Sr2AuCd3 (Imm2)

Sr2AuCd3 was derived from Ca2AuZn3 (Cm) by replacing Ca by Sr, then replacing Zn by Cd.

We optimised the atoms and lattice with plane-wave r2SCAN in VASP, keeping the symmetry. For comparison we relaxed it with PBEsol (VASP) and the machine-learned potential MACE-MPA-0.

Computing times, on virtual CPUs of a shared Intel Xeon server
Method | k-points | One run
r2SCAN (VASP) | 10×10×10 | 5.1 min on 16 CPUs
PBEsol (VASP) | 10×10×10 | 2.7 min on 4 CPUs
MS-PBEl (VASP) | 10×10×10 | 7.6 min on 12 CPUs
MACE-MPA-0 | n/a | under 1 s on 1 CPU
One run is the wall time to compute the 6-atom cell from scratch, at fixed geometry with those k-points, plus any analysis of its bands, orbitals and charges, which differs between methods.

The density of states is a broadened average over interpolated bands, and can be 20% or more from the value at the Fermi level itself.

Formation energy (eV/atom): r2SCAN gives −0.472, PBEsol gives −0.413, MACE-MPA-0 gives −0.443
Volume per atom (Å³): r2SCAN gives 28.53, PBEsol gives 27.29, MACE-MPA-0 gives 29.37
Density of states at E_F (states/eV per atom): r2SCAN gives 0.64, PBEsol gives 0.68

It has no band gap in r2SCAN.

At 0 K, MACE-MPA-0 finds it unstable, with imaginary vibration at the zone centre (down to 28i cm⁻¹).

The crystal is orthorhombic (Imm2). Its primitive cell in POSCAR format:
Sr2AuCd3
1.0
0.3388 -2.4647 5.8854
5.8946 2.4647 -0.086
-5.8946 2.4647 0.086
Sr Cd Au
2 3 1
Direct
0.9504 0.9527 0.9977
0.4452 0.9527 0.4926
0.8646 0.6194 0.2452
0.5274 0.2822 0.2452
0.0347 0.2896 0.7452
0.3657 0.6206 0.7452